Relaxed structures: HfMnIr2Co2Al2

In HfMnIr2Co2Al2, one Al atom in 8 (8-fold site) was replaced by Ga, In or Hg. All runs used one cell of 32 atoms, in which the atoms and the lattice relaxed.

Ga substituting for Al (8-fold site) in HfMnIr2Co2Al2 (P-4m2), 1 in 8, spin-polarized, relaxed in PBEsol:
{"group": "I-4m2", "cell": {"a": 8.41, "c": 12.186}, "sites": [["Al", "2b", 0, 0, 0.5], ["Al", "4f", 0, 0.5, 0.5001], ["Al", "8h", 0.2499, 0.2501, 0.25], ["Co", "8i", 0, 0.2494, 0.3827], ["Co", "8i", 0, 0.2506, 0.8828], ["Ga", "2a", 0, 0, 0], ["Hf", "2c", 0, 0.5, 0.25], ["Hf", "2d", 0, 0.5, 0.75], ["Hf", "4e", 0, 0, 0.2493], ["Ir", "8i", 0, 0.2497, 0.6193], ["Ir", "8i", 0, 0.2514, 0.1193], ["Mn", "8g", 0.2495, 0.2495, 0.5]]}

Ga substituting for Al (8-fold site) in HfMnIr2Co2Al2 (P-4m2), 1 in 8, spin-polarized, relaxed in r2SCAN:
{"group": "I-4m2", "cell": {"a": 8.485, "c": 12.236}, "sites": [["Al", "2b", 0, 0, 0.5], ["Al", "4f", 0, 0.5, 0.5001], ["Al", "8h", 0.2499, 0.2501, 0.25], ["Co", "8i", 0, 0.2494, 0.3819], ["Co", "8i", 0, 0.2508, 0.8819], ["Ga", "2a", 0, 0, 0], ["Hf", "2c", 0, 0.5, 0.25], ["Hf", "2d", 0, 0.5, 0.75], ["Hf", "4e", 0, 0, 0.2493], ["Ir", "8i", 0, 0.2497, 0.6201], ["Ir", "8i", 0, 0.2514, 0.1201], ["Mn", "8g", 0.2495, 0.2495, 0.5]]}

In substituting for Al (8-fold site) in HfMnIr2Co2Al2 (P-4m2), 1 in 8, spin-polarized, relaxed in PBEsol:
{"group": "I-4m2", "cell": {"a": 8.448, "c": 12.256}, "sites": [["Al", "2b", 0, 0, 0.5], ["Al", "4f", 0, 0.5, 0.5003], ["Al", "8h", 0.2498, 0.2502, 0.75], ["Co", "8i", 0, 0.2489, 0.383], ["Co", "8i", 0, 0.2562, 0.8794], ["Hf", "2c", 0, 0.5, 0.25], ["Hf", "2d", 0, 0.5, 0.75], ["Hf", "4e", 0, 0, 0.2509], ["In", "2a", 0, 0, 0], ["Ir", "8i", 0, 0.2494, 0.6191], ["Ir", "8i", 0, 0.2564, 0.1226], ["Mn", "8g", 0.2492, 0.2492, 0.5]]}

In substituting for Al (8-fold site) in HfMnIr2Co2Al2 (P-4m2), 1 in 8, spin-polarized, relaxed in r2SCAN:
{"group": "I-4m2", "cell": {"a": 8.527, "c": 12.31}, "sites": [["Al", "2b", 0, 0, 0.5], ["Al", "4f", 0, 0.5, 0.5001], ["Al", "8h", 0.25, 0.25, 0.75], ["Co", "8i", 0, 0.2489, 0.3821], ["Co", "8i", 0, 0.2559, 0.8789], ["Hf", "2c", 0, 0.5, 0.25], ["Hf", "2d", 0, 0.5, 0.75], ["Hf", "4e", 0, 0, 0.251], ["In", "2a", 0, 0, 0], ["Ir", "8i", 0, 0.2496, 0.6201], ["Ir", "8i", 0, 0.2562, 0.1235], ["Mn", "8g", 0.249, 0.249, 0.5]]}

Hg substituting for Al (8-fold site) in HfMnIr2Co2Al2 (P-4m2), 1 in 8, spin-polarized, relaxed in PBEsol:
{"group": "I-4m2", "cell": {"a": 8.472, "c": 12.183}, "sites": [["Al", "2b", 0, 0, 0.5], ["Al", "4f", 0, 0.5, 0.5007], ["Al", "8h", 0.2499, 0.2501, 0.25], ["Co", "8i", 0, 0.2472, 0.3829], ["Co", "8i", 0, 0.2587, 0.8794], ["Hf", "2c", 0, 0.5, 0.25], ["Hf", "2d", 0, 0.5, 0.75], ["Hf", "4e", 0, 0, 0.2485], ["Hg", "2a", 0, 0, 0], ["Ir", "8i", 0, 0.2484, 0.6191], ["Ir", "8i", 0, 0.2596, 0.1224], ["Mn", "8g", 0.2498, 0.2498, 0.5]]}

Hg substituting for Al (8-fold site) in HfMnIr2Co2Al2 (P-4m2), 1 in 8, spin-polarized, relaxed in r2SCAN:
{"group": "I-4m2", "cell": {"a": 8.55, "c": 12.276}, "sites": [["Al", "2b", 0, 0, 0.5], ["Al", "4f", 0, 0.5, 0.5003], ["Al", "8h", 0.2498, 0.2502, 0.25], ["Co", "8i", 0, 0.2474, 0.382], ["Co", "8i", 0, 0.2575, 0.8792], ["Hf", "2c", 0, 0.5, 0.25], ["Hf", "2d", 0, 0.5, 0.75], ["Hf", "4e", 0, 0, 0.2491], ["Hg", "2a", 0, 0, 0], ["Ir", "8i", 0, 0.2488, 0.6204], ["Ir", "8i", 0, 0.2593, 0.1238], ["Mn", "8g", 0.2491, 0.2491, 0.5]]}
